Crystal record: ZrSn3S8 (P-3m1)

ZrSn3S8 was built from MoSn3Se8 (P-3m1; itself made from SnSe2 by substitution) by replacing Mo by Zr, then replacing Se by S.

Method
Our DFT code relaxed the cell in rVV10, with our DFT code's soft PAW datasets, plane waves to 420 eV, Gaussian smearing of 0.1 eV. That geometry also served for the hybrid HSE06 (our DFT code) and r2SCAN+rVV10 (VASP).

Computing times, on virtual CPUs of a shared Intel Xeon (Granite Rapids) server
Method | k-points | One run
rVV10 (our DFT code) | 8×8×1 | 52 s on 1 CPU
r2SCAN+rVV10 (VASP) | 8×8×1 | not given
HSE06 (our DFT code) | 5×5×1 | 1.8 min on 2 CPUs
One run is the wall time to compute the 12-atom cell from scratch, at fixed geometry with those k-points, plus any analysis of its bands, orbitals and charges, which differs between methods.

The HSE06 k-mesh misses a band edge, which was reached by a step of 0.18 eV along the rVV10 bands. The formation energy's elemental references include the S8 molecule. The geometry comes from the rVV10 functional, which tends to make lattice constants too large, by up to about 3%.

Structure
The crystal is trigonal (P-3m1). Its primitive cell in fractional coordinates:
a, b, c = 3.73, 3.73, 23.354 Å; α, β, γ = 90°, 90°, 120°
S 0.6667 0.3333 0.1856
S 0.3333 0.6667 0.0619
S 0.6667 0.3333 0.4361
S 0.3333 0.6667 0.3135
S 0.6667 0.3333 0.6865
S 0.3333 0.6667 0.5639
S 0.6667 0.3333 0.9381
S 0.3333 0.6667 0.8144
Zr 0 0 0
Sn 0 0 0.2495
Sn 0 0 0.5
Sn 0 0 0.7505

Stability
At 0 K, rVV10 finds no imaginary vibration at the zone centre.

Properties
Property | Method and value
Band gap (eV) | rVV10 gives 0.88, HSE06 gives 1.72, r2SCAN+rVV10 gives 1.20
Formation energy (eV/atom) | rVV10 gives −0.799
Volume per atom (Å³) | rVV10 gives 23.45
Bulk modulus (GPa) | rVV10 gives 37

In rVV10 the gap is indirect; the valence edge is mainly S p; the conduction edge is mainly Zr d and S p.